Relaxed structures: Ga4Se3S

In Ga4Se3S, one Se atom in 12 (site 1 of 3) was replaced by Br or I. All runs used one cell of 32 atoms, in which the atoms and the lattice relaxed.

Br substituting for Se (site 1 of 3) in Ga4Se3S (P3m1), 1 in 12, relaxed in PBE+D3(BJ) (GPAW):
{"group": "P3m1", "cell": {"a": 7.489, "c": 15.819}, "sites": [["Br", "1a", 0, 0, 0.3945], ["Ga", "1a", 0, 0, 0.6683], ["Ga", "1a", 0, 0, 0.8237], ["Ga", "1c", "2/3", "1/3", 0.1749], ["Ga", "1c", "2/3", "1/3", 0.3306], ["Ga", "3d", 0.0009, 0.5005, 0.8236], ["Ga", "3d", 0.001, 0.5005, 0.6684], ["Ga", "3d", 0.1694, 0.3388, 0.173], ["Ga", "3d", 0.1904, 0.3809, 0.3257], ["S", "1c", "2/3", "1/3", 0.6038], ["S", "3d", "1/6", 0.3333, 0.6027], ["Se", "1a", 0, 0, 0.101], ["Se", "1c", "2/3", "1/3", 0.8987], ["Se", "3d", 0.1666, 0.3333, 0.8998], ["Se", "3d", 0.5011, 0.0022, 0.0972], ["Se", "3d", 0.5027, 0.0053, 0.4111]]}

I substituting for Se (site 1 of 3) in Ga4Se3S (P3m1), 1 in 12, spin-polarized, relaxed in PBE+D3(BJ) (GPAW):
{"group": "P3m1", "cell": {"a": 7.513, "c": 15.873}, "sites": [["Ga", "1a", 0, 0, 0.6698], ["Ga", "1a", 0, 0, 0.8246], ["Ga", "1c", "2/3", "1/3", 0.1736], ["Ga", "1c", "2/3", "1/3", 0.3288], ["Ga", "3d", 0.1688, 0.3375, 0.1709], ["Ga", "3d", 0.1916, 0.3832, 0.3232], ["Ga", "3d", 0.5001, 0.0002, 0.8244], ["Ga", "3d", 0.5001, 0.0002, 0.6696], ["I", "1a", 0, 0, 0.4072], ["S", "1c", "2/3", "1/3", 0.6043], ["S", "3d", 0.1667, 0.3334, 0.6049], ["Se", "1a", 0, 0, 0.0987], ["Se", "1c", "2/3", "1/3", 0.8997], ["Se", "3d", 0.1667, 0.3334, 0.8997], ["Se", "3d", 0.5014, 0.0028, 0.0962], ["Se", "3d", 0.5031, 0.0061, 0.4089]]}
